Relaxed structures: LaCeH6

Biaxial strain was applied to LaCeH6 in the (11-20) plane. Positive strain is tensile. Indices refer to the conventional cell of the ordered crystal (R-3m). On the cubic axes of the simpler crystal in which La and Ce aren't told apart, (11-20) is of the type {110}. The atoms and the rest of the lattice relaxed, so that the only stress is the imposed one.

LaCeH6 (R-3m), -1.2% biaxial strain in the (11-20) plane, spin-polarized, relaxed in PBEsol (VASP):
{"group": "C2/m", "cell": {"a": 6.562, "b": 3.864, "c": 6.582, "beta": 109.41}, "sites": [["Ce", "2a", 0, 0, 0], ["H", "4i", 0.1218, 0, 0.3709], ["H", "4i", 0.1253, 0.5, 0.8809], ["H", "4i", 0.2488, 0.5, 0.2456], ["La", "2d", 0, 0.5, 0.5]]}

LaCeH6 (R-3m), -2.4% biaxial strain in the (11-20) plane, spin-polarized, relaxed in PBEsol (VASP):
{"group": "C2/m", "cell": {"a": 6.482, "b": 3.896, "c": 6.502, "beta": 109.41}, "sites": [["Ce", "2a", 0, 0, 0], ["H", "4i", 0.12, 0, 0.3721], ["H", "4i", 0.1239, 0.5, 0.8826], ["H", "4i", 0.249, 0.5, 0.245], ["La", "2d", 0, 0.5, 0.5]]}

LaCeH6 (R-3m), -3.6% biaxial strain in the (11-20) plane, spin-polarized, relaxed in PBEsol (VASP):
{"group": "C2/m", "cell": {"a": 6.403, "b": 3.929, "c": 6.422, "beta": 109.41}, "sites": [["Ce", "2a", 0, 0, 0], ["H", "4i", 0.1179, 0, 0.3736], ["H", "4i", 0.1223, 0.5, 0.8847], ["H", "4i", 0.2492, 0.5, 0.2444], ["La", "2d", 0, 0.5, 0.5]]}

LaCeH6 (R-3m), -3.6% biaxial strain in the (11-20) plane, other dimensions held, spin-polarized, relaxed in PBEsol (VASP):
{"group": "C2/m", "cell": {"a": 6.403, "b": 3.835, "c": 6.422, "beta": 109.41}, "sites": [["Ce", "2a", 0, 0, 0], ["H", "4i", 0.1197, 0, 0.3719], ["H", "4i", 0.1239, 0.5, 0.8831], ["H", "4i", 0.2487, 0.5, 0.2445], ["La", "2d", 0, 0.5, 0.5]]}
